Relaxed structures: MgY2Al

In MgY2Al, a fraction x of the Al atoms was replaced by In. Every composition used one cell of 12 atoms with 3 of these sites, and the atoms and the lattice relaxed.

MgY2Al (Immm), relaxed in r2SCAN (our DFT code):
{"group": "Immm", "cell": {"a": 5.208, "b": 5.211, "c": 7.37}, "sites": [["Al", "2c", 0, 0, 0.5], ["Mg", "2a", 0, 0, 0], ["Y", "4j", 0, 0.5, 0.25]]}

MgY2Al (Immm), relaxed in PBEsol (our DFT code):
{"group": "Immm", "cell": {"a": 5.15, "b": 5.153, "c": 7.284}, "sites": [["Al", "2c", 0, 0, 0.5], ["Mg", "2a", 0, 0, 0], ["Y", "4j", 0, 0.5, 0.25]]}

MgY2Al (Immm), relaxed in MS0 (VASP):
{"group": "Immm", "cell": {"a": 5.196, "b": 5.198, "c": 7.349}, "sites": [["Al", "2c", 0, 0, 0.5], ["Mg", "2a", 0, 0, 0], ["Y", "4j", 0, 0.5, 0.25]]}

MgY2Al (Immm), relaxed in HSEsol (our DFT code):
{"group": "Immm", "cell": {"a": 5.16, "b": 5.161, "c": 7.299}, "sites": [["Al", "2c", 0, 0, 0.5], ["Mg", "2a", 0, 0, 0], ["Y", "4j", 0, 0.5, 0.25]]}

MgY2Al (Immm), relaxed in HSE06 (our DFT code):
{"group": "Immm", "cell": {"a": 5.202, "b": 5.203, "c": 7.358}, "sites": [["Al", "2c", 0, 0, 0.5], ["Mg", "2a", 0, 0, 0], ["Y", "4j", 0, 0.5, 0.25]]}

MgY2Al (Immm), relaxed in LDA (CP2K):
{"group": "Immm", "cell": {"a": 5.105, "b": 5.107, "c": 7.221}, "sites": [["Al", "2c", 0, 0, 0.5], ["Mg", "2a", 0, 0, 0], ["Y", "4j", 0, 0.5, 0.25]]}

Mg3Y6Al2In (Immm), relaxed in PBEsol (our DFT code):
{"group": "Immm", "cell": {"a": 5.181, "b": 7.336, "c": 15.549}, "sites": [["Al", "4j", 0, 0.5, 0.3331], ["In", "2d", 0, 0.5, 0], ["Mg", "2a", 0, 0, 0], ["Mg", "4i", 0, 0, 0.3353], ["Y", "4h", 0, 0.2579, 0.5], ["Y", "8l", 0, 0.2461, 0.1696]]}

Mg3Y6Al2In (Immm), relaxed in MS0 (VASP):
{"group": "Immm", "cell": {"a": 5.231, "b": 7.406, "c": 15.694}, "sites": [["Al", "4j", 0, 0.5, 0.3329], ["In", "2d", 0, 0.5, 0], ["Mg", "2a", 0, 0, 0], ["Mg", "4i", 0, 0, 0.3349], ["Y", "4h", 0, 0.2589, 0.5], ["Y", "8l", 0, 0.2455, 0.1699]]}

Mg3Y6Al2In (Immm), relaxed in HSEsol (our DFT code):
{"group": "Immm", "cell": {"a": 5.189, "b": 7.351, "c": 15.573}, "sites": [["Al", "4j", 0, 0.5, 0.3332], ["In", "2d", 0, 0.5, 0], ["Mg", "2a", 0, 0, 0], ["Mg", "4i", 0, 0, 0.3353], ["Y", "4h", 0, 0.2583, 0.5], ["Y", "8l", 0, 0.2458, 0.1698]]}

Mg3Y6Al2In (Immm), relaxed in HSE06 (our DFT code):
{"group": "Immm", "cell": {"a": 5.233, "b": 7.418, "c": 15.706}, "sites": [["Al", "4j", 0, 0.5, 0.3332], ["In", "2d", 0, 0.5, 0], ["Mg", "2a", 0, 0, 0], ["Mg", "4i", 0, 0, 0.3354], ["Y", "4h", 0, 0.2587, 0.5], ["Y", "8l", 0, 0.2456, 0.1699]]}

Mg3Y6Al2In (Immm), relaxed in LDA (CP2K):
{"group": "Immm", "cell": {"a": 5.134, "b": 7.266, "c": 15.404}, "sites": [["Al", "4j", 0, 0.5, 0.3331], ["In", "2d", 0, 0.5, 0], ["Mg", "2a", 0, 0, 0], ["Mg", "4i", 0, 0, 0.3352], ["Y", "4h", 0, 0.2575, 0.5], ["Y", "8l", 0, 0.2462, 0.1694]]}

Mg3Y6AlIn2 (Immm), relaxed in PBEsol (our DFT code):
{"group": "Immm", "cell": {"a": 5.214, "b": 7.384, "c": 15.648}, "sites": [["Al", "2d", 0, 0.5, 0], ["In", "4j", 0, 0.5, 0.3336], ["Mg", "2a", 0, 0, 0], ["Mg", "4i", 0, 0, 0.3311], ["Y", "4h", 0, 0.2421, 0.5], ["Y", "8l", 0, 0.254, 0.1636]]}

Mg3Y6AlIn2 (Immm), relaxed in HSEsol (our DFT code):
{"group": "Immm", "cell": {"a": 5.222, "b": 7.398, "c": 15.673}, "sites": [["Al", "2d", 0, 0.5, 0], ["In", "4j", 0, 0.5, 0.3336], ["Mg", "2a", 0, 0, 0], ["Mg", "4i", 0, 0, 0.3311], ["Y", "4h", 0, 0.242, 0.5], ["Y", "8l", 0, 0.254, 0.1635]]}

MgY2In (Immm), relaxed in r2SCAN (our DFT code):
{"group": "Immm", "cell": {"a": 5.317, "b": 5.318, "c": 7.521}, "sites": [["In", "2c", 0, 0, 0.5], ["Mg", "2a", 0, 0, 0], ["Y", "4j", 0, 0.5, 0.25]]}

MgY2In (Immm), relaxed in PBEsol (our DFT code):
{"group": "Immm", "cell": {"a": 5.251, "b": 5.253, "c": 7.424}, "sites": [["In", "2c", 0, 0, 0.5], ["Mg", "2a", 0, 0, 0], ["Y", "4j", 0, 0.5, 0.25]]}

MgY2In (Immm), relaxed in HSEsol (our DFT code):
{"group": "Immm", "cell": {"a": 5.26, "b": 5.261, "c": 7.438}, "sites": [["In", "2c", 0, 0, 0.5], ["Mg", "2a", 0, 0, 0], ["Y", "4j", 0, 0.5, 0.25]]}

MgY2In (Immm), relaxed in HSE06 (our DFT code):
{"group": "Immm", "cell": {"a": 5.312, "b": 5.313, "c": 7.513}, "sites": [["In", "2c", 0, 0, 0.5], ["Mg", "2a", 0, 0, 0], ["Y", "4j", 0, 0.5, 0.25]]}
